Relaxed structures: Hf4CN3

One point defect at a time was put into Hf4CN3: C vacancy; Hf vacancy (next to 6 N). The perfect cell has 32 atoms. Its lattice was held, and the atoms relaxed.

A neutral C vacancy in Hf4CN3 (Pm-3m), 32-atom cell, relaxed in PBE (VASP):
{"group": "Im-3m", "cell": {"a": 9.125}, "sites": [["C", "6b", 0, 0, 0.5], ["Hf", "8c", 0.25, 0.25, 0.25], ["Hf", "12d", 0, 0.25, 0.5], ["Hf", "12e", 0, 0, 0.2567], ["N", "24h", 0, 0.2492, 0.2492]]}

A neutral Hf vacancy (next to 6 N) in Hf4CN3 (Pm-3m), 32-atom cell, relaxed in PBE (VASP):
{"group": "Im-3m", "cell": {"a": 9.125}, "sites": [["C", "8c", 0.25, 0.25, 0.25], ["Hf", "6b", 0, 0, 0.5], ["Hf", "24h", 0, 0.2465, 0.2465], ["N", "12d", 0, 0.25, 0.5], ["N", "12e", 0, 0, 0.2593]]}
